Relaxed structures: Pb3SeTe2

Hydrostatic pressure was applied to Pb3SeTe2. The atoms and the lattice relaxed at each pressure.

Pb3SeTe2 (Cmmm), unstable to distortion according to a learned potential, relaxed in r2SCAN (VASP):
{"group": "Cmmm", "cell": {"a": 5.702, "b": 16.5, "c": 3.857}, "sites": [["Pb", "2a", 0, 0, 0], ["Pb", "4i", 0, 0.347, 0], ["Se", "2c", 0, 0.5, 0.5], ["Te", "4j", 0, 0.1651, 0.5]]}

Pb3SeTe2 (Cmmm), unstable to distortion according to a learned potential, relaxed in PBEsol (VASP):
{"group": "Cmmm", "cell": {"a": 5.523, "b": 16.327, "c": 3.793}, "sites": [["Pb", "2a", 0, 0, 0], ["Pb", "4i", 0, 0.3453, 0], ["Se", "2c", 0, 0.5, 0.5], ["Te", "4j", 0, 0.1673, 0.5]]}

Pb3SeTe2 (Cmmm), at 2 GPa, relaxed in r2SCAN (VASP):
{"group": "Cmmm", "cell": {"a": 5.599, "b": 16.325, "c": 3.808}, "sites": [["Pb", "2a", 0, 0, 0], ["Pb", "4i", 0, 0.3455, 0], ["Se", "2c", 0, 0.5, 0.5], ["Te", "4j", 0, 0.1661, 0.5]]}

Pb3SeTe2 (Cmmm), at 2 GPa, relaxed in PBEsol (VASP):
{"group": "Cmmm", "cell": {"a": 5.433, "b": 16.178, "c": 3.747}, "sites": [["Pb", "2a", 0, 0, 0], ["Pb", "4i", 0, 0.3447, 0], ["Se", "2c", 0, 0.5, 0.5], ["Te", "4j", 0, 0.1681, 0.5]]}

Pb3SeTe2 (Cmmm), at 4 GPa, relaxed in r2SCAN (VASP):
{"group": "Cmmm", "cell": {"a": 5.496, "b": 16.21, "c": 3.768}, "sites": [["Pb", "2a", 0, 0, 0], ["Pb", "4i", 0, 0.3446, 0], ["Se", "2c", 0, 0.5, 0.5], ["Te", "4j", 0, 0.1668, 0.5]]}

Pb3SeTe2 (Cmmm), at 4 GPa, relaxed in PBEsol (VASP):
{"group": "Cmmm", "cell": {"a": 5.364, "b": 16.043, "c": 3.705}, "sites": [["Pb", "2a", 0, 0, 0], ["Pb", "4i", 0, 0.3444, 0], ["Se", "2c", 0, 0.5, 0.5], ["Te", "4j", 0, 0.1686, 0.5]]}

Pb3SeTe2 (Cmmm), at 6 GPa, relaxed in r2SCAN (VASP):
{"group": "Cmmm", "cell": {"a": 5.421, "b": 16.091, "c": 3.732}, "sites": [["Pb", "2a", 0, 0, 0], ["Pb", "4i", 0, 0.3441, 0], ["Se", "2c", 0, 0.5, 0.5], ["Te", "4j", 0, 0.1672, 0.5]]}

Pb3SeTe2 (Cmmm), at 6 GPa, relaxed in PBEsol (VASP):
{"group": "Cmmm", "cell": {"a": 5.304, "b": 15.916, "c": 3.669}, "sites": [["Pb", "2a", 0, 0, 0], ["Pb", "4i", 0, 0.3442, 0], ["Se", "2c", 0, 0.5, 0.5], ["Te", "4j", 0, 0.169, 0.5]]}

Pb3SeTe2 (Cmmm), at 8 GPa, relaxed in r2SCAN (VASP):
{"group": "Cmmm", "cell": {"a": 5.361, "b": 15.977, "c": 3.699}, "sites": [["Pb", "2a", 0, 0, 0], ["Pb", "4i", 0, 0.3438, 0], ["Se", "2c", 0, 0.5, 0.5], ["Te", "4j", 0, 0.1676, 0.5]]}

Pb3SeTe2 (Cmmm), at 8 GPa, relaxed in PBEsol (VASP):
{"group": "Cmmm", "cell": {"a": 5.253, "b": 15.802, "c": 3.635}, "sites": [["Pb", "2a", 0, 0, 0], ["Pb", "4i", 0, 0.344, 0], ["Se", "2c", 0, 0.5, 0.5], ["Te", "4j", 0, 0.1693, 0.5]]}
